CsLi3Ta4O12 (Im-3)

This crystal was built from KLi3Ta4O12 (Im-3) by replacing K by Cs.

How was it computed?
PBEsol: plane-wave DFT (VASP), gave the structure
HSE06: hybrid DFT (Quantum ESPRESSO), at the PBEsol geometry
SevenNet-l3i5: machine-learned potential, relaxed for itself

Computing times, on virtual CPUs of a shared Intel Xeon server
Method | k-points | One run
PBEsol (VASP) | 4×4×4 | not given
r2SCAN (VASP) | 4×4×4 | not given
HSE06 (Quantum ESPRESSO) | 2×2×2 | 11 min on 16 CPUs
DD-r2SCANH (VASP) | 2×2×2 | not given
HSE06+BSE (VASP) | 5×5×5 | not given
SevenNet-l3i5 | n/a | 1.9 s on 1 CPU
One run is the wall time to compute the 20-atom cell from scratch, at fixed geometry with those k-points, plus any analysis of its bands, orbitals and charges, which differs between methods. One run of DD-r2SCANH (VASP) leaves out the run for its permittivity. The time of a method with +BSE in its name includes its semilocal bands and screening, but not the run whose gap it borrows.

What does the calculation predict?
Property | Method and value
Band gap (eV) | PBEsol gives 2.37, HSE06 gives 3.24
Formation energy (eV/atom) | PBEsol gives −2.648, SevenNet-l3i5 gives −2.559
Volume per atom (Å³) | PBEsol gives 11.53, SevenNet-l3i5 gives 11.86
Bulk modulus (GPa) | PBEsol gives 124, SevenNet-l3i5 gives 114
Harmonic-mean electron mass (m_e) | PBEsol gives 0.478
Harmonic-mean hole mass (m_e) | PBEsol gives 0.90

In PBEsol the gap is indirect; the valence edge is mainly O p; the conduction edge is mainly Ta d. The hybrid DD-r2SCANH in the program VASP disagrees on the band gap, giving 4.15 eV. HLE17 in the program VASP has no result, as it failed a test of convergence. Excitons were added by the Bethe-Salpeter equation (HSE06+BSE, in VASP), on r2SCAN bands moved rigidly to the gap of HSE06. The equation's k-mesh and limited bands can put its refractive index 5% off, or 10% near the absorption edge. HSE06's gap is often 1 to 3 eV too narrow in a wide-gap crystal, and about 1 eV in a thin film, which puts the excitons too low by as much, and an index up to 15% too high. In HSE06+BSE, the mean refractive index at 589 nm is 2.53.

What is known of its stability?
At 0 K, PBEsol finds it unstable, with imaginary vibration at the zone centre (down to 30i cm⁻¹).

Where are the atoms?
data_CsLi3Ta4O12
_symmetry_space_group_name_H-M 'Im-3'
_symmetry_Int_Tables_number 204
_cell_length_a 7.726
_cell_length_b 7.726
_cell_length_c 7.726
_cell_angle_alpha 90
_cell_angle_beta 90
_cell_angle_gamma 90
loop_
_atom_site_label
_atom_site_fract_x
_atom_site_fract_y
_atom_site_fract_z
Li1 0 0 0.5
O1 0 0.2996 0.2038
Cs1 0 0 0
Ta1 0.25 0.25 0.25

Li has 4 O at 2.21 Å; Ta has 6 O at 2.00 Å.